Relaxed structures: Pd4Co5

In Pd4Co5, the spins of the Co atoms were started parallel, alternating in sign from one plane of Co to the next, or absent. The atoms, the lattice and the sizes of the moments relaxed in each state.

Pd4Co5 (I4/mmm), spins ferromagnetic, relaxed in PBEsol (Quantum ESPRESSO):
{"group": "I4/mmm", "cell": {"a": 7.759, "c": 3.734}, "sites": [["Co", "2a", 0, 0, 0], ["Co", "8h", 0.1567, 0.1567, 0.5], ["Pd", "8i", 0, 0.3213, 0]]}

Pd4Co5 (I4/mmm), spins ferromagnetic, relaxed in r2SCAN (VASP):
{"group": "I4/mmm", "cell": {"a": 7.811, "c": 3.797}, "sites": [["Co", "2a", 0, 0, 0], ["Co", "8h", 0.1559, 0.1559, 0.5], ["Pd", "8i", 0, 0.322, 0]]}

Pd4Co5 (I4/mmm), no spin, relaxed in PBEsol (Quantum ESPRESSO):
{"group": "I4/mmm", "cell": {"a": 7.711, "c": 3.664}, "sites": [["Co", "2a", 0, 0, 0], ["Co", "8h", 0.1558, 0.1558, 0.5], ["Pd", "8i", 0, 0.3201, 0]]}

Pd4Co5 (I4/mmm), no spin, relaxed in r2SCAN (VASP):
{"group": "I4/mmm", "cell": {"a": 7.754, "c": 3.683}, "sites": [["Co", "2a", 0, 0, 0], ["Co", "8h", 0.1548, 0.1548, 0.5], ["Pd", "8i", 0, 0.3194, 0]]}

Pd4Co5 (I4/mmm), no spin, relaxed in MS-PBEl (VASP):
{"group": "I4/mmm", "cell": {"a": 7.734, "c": 3.667}, "sites": [["Co", "2a", 0, 0, 0], ["Co", "8h", 0.1567, 0.1567, 0.5], ["Pd", "8i", 0, 0.3199, 0]]}
